Relaxed structures: Ga2PSb

One point defect at a time was put into Ga2PSb: Ga vacancy (site 3 of 4); Ga-on-Sb antisite (site 1 of 2); H interstitial. The perfect cell has 32 atoms. Its lattice was held, and the atoms relaxed.

Ga2PSb (P1), relaxed in r2SCAN:
32
Lattice="-6.7631 -6.1416 0.0046 -5.5287 2.0472 -6.9875 7.9975 -2.0472 -6.9967" pbc="T T T"
Ga -4.161 -6.141 -13.821
Ga -1.101 -4.094 -12.359
P 1.229 0 -11.875
Ga -5.042 -4.094 -10.668
Ga 1.721 -2.047 -10.673
Sb -2.483 -4.095 -10.098
Sb 4.28 -2.048 -10.103
Sb -2.483 0 -10.098
Ga -1.972 -6.141 -8.576
Ga -8.735 -4.094 -8.572
Ga -1.972 -2.047 -8.576
Sb 0.636 -6.142 -8.266
Sb -6.127 -4.095 -8.262
Sb 0.636 -2.048 -8.266
Ga -5.396 -6.141 -6.829
Ga 1.367 -4.094 -6.833
Ga -5.396 -2.047 -6.829
P -3.035 -6.141 -6.474
P -9.798 -4.094 -6.47
P 3.728 -4.094 -6.479
P -3.035 -2.047 -6.474
Ga -2.336 -4.094 -5.366
Ga 4.427 -2.047 -5.371
Ga -2.336 0.001 -5.366
P -0.006 -4.095 -4.882
P -6.769 -2.048 -4.878
P -0.006 0 -4.882
Ga -6.277 -4.094 -3.676
Ga 0.486 -2.047 -3.681
Sb -3.717 -4.095 -3.106
Ga -3.206 -2.047 -1.584
Sb -0.599 -2.048 -1.274

Ga2PSb (P1), relaxed in PBEsol:
32
Lattice="-6.7393 -6.1234 0.0055 -5.5083 2.0411 -6.9623 7.9703 -2.0411 -6.9733" pbc="T T T"
Ga -4.143 -6.123 -13.77
Ga -1.093 -4.081 -12.318
P 1.228 0 -11.833
Ga -5.026 -4.082 -10.633
Ga 1.713 -2.041 -10.638
Sb -2.472 -4.083 -10.066
Sb 4.268 -2.042 -10.071
Sb -2.472 -0.001 -10.066
Ga -1.968 -6.123 -8.544
Ga -8.707 -4.082 -8.538
Ga -1.968 -2.041 -8.544
Sb 0.634 -6.124 -8.238
Sb -6.105 -4.083 -8.232
Sb 0.634 -2.042 -8.238
Ga -5.374 -6.123 -6.802
Ga 1.366 -4.082 -6.808
Ga -5.374 -2.041 -6.802
P 3.716 -4.082 -6.451
P -3.024 -6.123 -6.445
P -9.763 -4.082 -6.44
P -3.024 -2.041 -6.445
Ga -2.324 -4.081 -5.35
Ga 4.416 -2.04 -5.356
Ga -2.324 0.001 -5.35
P -0.003 -4.083 -4.865
P -6.743 -2.041 -4.86
P -0.003 0 -4.865
Ga -6.257 -4.082 -3.665
Ga 0.482 -2.041 -3.671
Sb -3.703 -4.083 -3.098
Ga -3.199 -2.041 -1.576
Sb -0.597 -2.042 -1.27

A neutral Ga vacancy (site 3 of 4) in Ga2PSb (P1), 32-atom cell, relaxed in r2SCAN:
31
Lattice="-6.7631 -6.1416 0.0046 -5.5287 2.0472 -6.9875 7.9975 -2.0472 -6.9967" pbc="T T T"
Ga -4.176 -6.055 -13.875
Ga -1.097 -4.093 -12.343
P 1.212 0.002 -11.91
Ga -4.981 -4.133 -10.686
Ga 1.792 -1.996 -10.685
Sb -2.483 -0.1 -10.086
Sb -2.407 -4.476 -10.03
Sb 4.375 -1.635 -10.004
Ga -8.723 -4.1 -8.593
Ga -1.954 -2.223 -8.548
Sb 0.327 -6.142 -8.343
Sb -6.108 -4.123 -8.282
Sb 0.657 -2.049 -8.279
Ga 1.328 -4.159 -6.871
Ga -5.313 -6.143 -6.788
Ga -5.389 -2.062 -6.827
P -2.97 -6.15 -6.56
P -9.789 -4.07 -6.506
P 3.698 -4.09 -6.459
P -3.029 -2.073 -6.439
Ga -2.363 -4.176 -5.366
Ga 4.388 -1.998 -5.387
Ga -2.359 0.029 -5.348
P -0.006 -4.119 -4.878
P -6.738 -2.028 -4.868
P -0.002 0.009 -4.885
Ga 0.481 -2.057 -3.698
Ga -6.324 -4.087 -3.634
Sb -3.747 -4.012 -3.076
Ga -3.207 -1.885 -1.555
Sb -0.595 -2.027 -1.281

A neutral Ga vacancy (site 3 of 4) in Ga2PSb (P1), 32-atom cell, relaxed in PBEsol:
31
Lattice="-6.7393 -6.1234 0.0055 -5.5083 2.0411 -6.9623 7.9703 -2.0411 -6.9733" pbc="T T T"
Ga -4.169 -6.015 -13.832
Ga -1.096 -4.073 -12.276
P 1.22 0.001 -11.864
Ga -4.941 -4.121 -10.645
Ga 1.811 -1.995 -10.649
Sb -2.469 -0.086 -10.062
Sb -2.369 -4.475 -9.947
Sb 4.389 -1.625 -9.922
Ga -8.698 -4.087 -8.55
Ga -1.958 -2.203 -8.528
Sb 0.223 -6.115 -8.336
Sb -6.085 -4.115 -8.256
Sb 0.653 -2.037 -8.259
Ga 1.316 -4.155 -6.854
Ga -5.27 -6.124 -6.759
Ga -5.36 -2.059 -6.795
P -2.915 -6.134 -6.61
P -9.764 -4.049 -6.465
P 3.682 -4.085 -6.435
P -3.009 -2.065 -6.41
Ga -2.35 -4.175 -5.36
Ga 4.378 -1.987 -5.387
Ga -2.362 0.027 -5.311
P -0.002 -4.111 -4.86
P 0 0.012 -4.876
P -6.71 -2.023 -4.846
Ga 0.475 -2.046 -3.694
Ga -6.32 -4.077 -3.606
Sb -3.738 -4.016 -3.076
Ga -3.206 -1.899 -1.558
Sb -0.595 -2.02 -1.279

A neutral Ga-on-Sb antisite (site 1 of 2) in Ga2PSb (P1), 32-atom cell, relaxed in r2SCAN:
32
Lattice="-6.7631 -6.1416 0.0046 -5.5287 2.0472 -6.9875 7.9975 -2.0472 -6.9967" pbc="T T T"
Ga -4.177 -6.121 -13.815
Ga -1.113 -4.091 -12.326
P 1.224 -0.002 -11.869
Ga -5.052 -4.078 -10.676
Ga 1.726 -2.072 -10.698
Sb -2.493 -4.1 -10.075
Sb 4.286 -2.184 -10.1
Sb -2.485 0.144 -10.089
Ga -1.954 -6.203 -8.563
Ga -1.966 -1.99 -8.568
Ga -8.745 -3.862 -8.526
Sb 0.651 -6.149 -8.321
Sb -6.145 -4.077 -8.267
Sb 0.637 -2.045 -8.288
Ga -5.398 -6.151 -6.816
Ga 1.36 -4.112 -6.836
Ga -5.373 -2.037 -6.82
P -3.03 -6.13 -6.478
P 3.717 -4.103 -6.458
P -3.023 -2.052 -6.477
P -9.817 -4.084 -6.438
Ga 4.417 -2.027 -5.379
Ga -2.339 -0.02 -5.382
Ga -2.377 -4.088 -5.251
P -0.007 -4.091 -4.9
P -6.777 -2.065 -4.885
P -0.023 0.003 -4.889
Ga -6.124 -4.109 -3.699
Ga 0.483 -2.042 -3.703
Ga -3.746 -4.086 -3.237
Ga -3.201 -2.286 -1.55
Sb -0.608 -2.052 -1.288

A neutral Ga-on-Sb antisite (site 1 of 2) in Ga2PSb (P1), 32-atom cell, relaxed in PBEsol:
32
Lattice="-6.7393 -6.1234 0.0055 -5.5083 2.0411 -6.9623 7.9703 -2.0411 -6.9733" pbc="T T T"
Ga -4.156 -6.104 -13.763
Ga -1.106 -4.081 -12.287
P 1.223 -0.003 -11.828
Ga 1.724 -2.065 -10.665
Ga -5.037 -4.066 -10.639
Sb 4.277 -2.175 -10.059
Sb -2.468 0.143 -10.051
Sb -2.481 -4.088 -10.039
Ga -1.949 -6.182 -8.529
Ga -8.735 -3.835 -8.502
Ga -1.964 -1.981 -8.539
Sb 0.653 -6.132 -8.298
Sb 0.635 -2.04 -8.261
Sb -6.135 -4.07 -8.24
Ga -5.374 -6.13 -6.789
Ga 1.359 -4.1 -6.812
Ga -5.353 -2.033 -6.799
P -3.016 -6.105 -6.444
P -9.78 -4.079 -6.407
P 3.705 -4.09 -6.432
P -3.011 -2.049 -6.449
Ga 4.404 -2.022 -5.362
Ga -2.329 -0.02 -5.36
Ga -2.367 -4.068 -5.235
P -0.008 -4.08 -4.884
P -6.749 -2.063 -4.867
P -0.019 0.002 -4.869
Ga -6.1 -4.097 -3.691
Ga 0.486 -2.039 -3.693
Ga -3.725 -4.079 -3.219
Ga -3.201 -2.281 -1.551
Sb -0.61 -2.044 -1.289

A neutral H interstitial in Ga2PSb (P1), 32-atom cell, relaxed in r2SCAN:
33
Lattice="-6.7631 -6.1416 0.0046 -5.5287 2.0472 -6.9875 7.9975 -2.0472 -6.9967" pbc="T T T"
Ga -4.183 -6.159 -13.759
Ga -1.255 -4.094 -12.285
P 1.196 -0.03 -11.842
Ga -5.113 -4.114 -10.67
Ga 1.712 -1.999 -10.594
Sb 4.278 -2.069 -10.082
Sb -2.513 0.012 -10.061
Sb -2.573 -4.094 -10.023
Ga -1.996 -6.156 -8.551
Ga -1.903 -2.036 -8.587
Ga -8.789 -4.064 -8.542
Sb -6.169 -4.139 -8.269
Sb 0.604 -6.16 -8.189
Sb 0.68 -2.03 -8.201
Ga -5.066 -2.042 -7.298
Ga -5.385 -6.117 -6.772
Ga 1.35 -4.101 -6.788
P -2.919 -2.04 -6.469
P -3.037 -6.15 -6.441
P -9.833 -4.088 -6.432
P 3.701 -4.098 -6.435
H -6.23 -2.055 -5.765
Ga -2.333 -4.117 -5.351
Ga 4.396 -2.054 -5.33
Ga -2.339 0.03 -5.344
P -0.018 0.03 -4.862
P -0.019 -4.098 -4.841
P -7.019 -2.052 -4.535
Ga 0.457 -2.027 -3.701
Ga -6.321 -4.149 -3.577
Sb -3.748 -4.083 -3.101
Ga -3.242 -2.071 -1.544
Sb -0.618 -1.997 -1.301

A neutral H interstitial in Ga2PSb (P1), 32-atom cell, relaxed in PBEsol:
33
Lattice="-6.7393 -6.1234 0.0055 -5.5083 2.0411 -6.9623 7.9703 -2.0411 -6.9733" pbc="T T T"
Ga -4.163 -6.135 -13.704
Ga -1.248 -4.081 -12.235
P 1.193 -0.025 -11.799
Ga -5.098 -4.101 -10.633
Ga 1.712 -1.994 -10.568
Sb -2.566 -4.08 -9.979
Sb 4.269 -2.062 -10.044
Sb -2.508 0.01 -10.02
Ga -1.991 -6.137 -8.514
Ga -8.77 -4.051 -8.504
Ga -1.897 -2.028 -8.543
Sb 0.604 -6.14 -8.163
Sb -6.156 -4.138 -8.241
Sb 0.684 -2.027 -8.177
Ga -5.019 -2.035 -7.328
Ga 1.348 -4.09 -6.76
Ga -5.359 -6.102 -6.745
P -3.022 -6.134 -6.408
P -9.798 -4.074 -6.396
P 3.686 -4.085 -6.399
P -2.906 -2.035 -6.425
H -6.219 -2.053 -5.788
Ga -2.32 -4.109 -5.329
Ga 4.381 -2.048 -5.306
Ga -2.327 0.033 -5.322
P -0.016 -4.085 -4.821
P -0.015 0.028 -4.847
P -6.983 -2.047 -4.532
Ga 0.449 -2.019 -3.691
Ga -6.298 -4.137 -3.571
Sb -3.732 -4.071 -3.089
Ga -3.241 -2.066 -1.529
Sb -0.623 -1.978 -1.298
